Relaxed structures: AgTeF6

In AgTeF6, a fraction x of the F atoms was replaced by Cl. Every composition used one cell of 8 atoms with 6 of these sites, and the atoms and the lattice relaxed.

AgTeF6 (Fm-3m), relaxed in r2SCAN (VASP) (doubtful):
{"group": "Fm-3m", "cell": {"a": 8.573}, "sites": [["Ag", "4a", 0, 0, 0], ["F", "24e", 0, 0, 0.2681], ["Te", "4b", 0, 0, 0.5]]}

AgTeF6 (Fm-3m), relaxed in PBEsol (GPAW):
{"group": "Fm-3m", "cell": {"a": 8.549}, "sites": [["Ag", "4a", 0, 0, 0], ["F", "24e", 0, 0, 0.2675], ["Te", "4b", 0, 0, 0.5]]}

AgTeCl2F4 (I4/mmm), relaxed in PBEsol (GPAW):
{"group": "I4/mmm", "cell": {"a": 6.074, "c": 9.894}, "sites": [["Ag", "2a", 0, 0, 0], ["Cl", "4e", 0, 0, 0.2517], ["F", "8h", 0.2315, 0.2315, 0.5], ["Te", "2b", 0, 0, 0.5]]}

AgTeCl3F3 (Fmm2), relaxed in PBEsol (GPAW):
{"group": "Fmm2", "cell": {"a": 8.634, "b": 9.932, "c": 9.313}, "sites": [["Ag", "4a", 0, 0, 0.9758], ["Cl", "4a", 0, 0, 0.2447], ["Cl", "8c", 0, 0.2473, 0.5142], ["F", "4a", 0, 0, 0.7208], ["F", "8d", 0.23, 0, 0.5112], ["Te", "4a", 0, 0, 0.5081]]}

AgTeCl5F (I4mm), unstable to distortion according to a learned potential, relaxed in PBEsol (GPAW):
{"group": "I4mm", "cell": {"a": 7.072, "c": 9.37}, "sites": [["Ag", "2a", 0, 0, 0.9734], ["Cl", "2a", 0, 0, 0.2462], ["Cl", "8c", 0.2462, 0.2462, 0.5132], ["F", "2a", 0, 0, 0.7204], ["Te", "2a", 0, 0, 0.5073]]}

AgTeCl6 (Fm-3m), unstable to distortion according to a learned potential, relaxed in PBEsol (GPAW):
{"group": "Fm-3m", "cell": {"a": 10.039}, "sites": [["Ag", "4a", 0, 0, 0], ["Cl", "24e", 0, 0, 0.254], ["Te", "4b", 0, 0, 0.5]]}
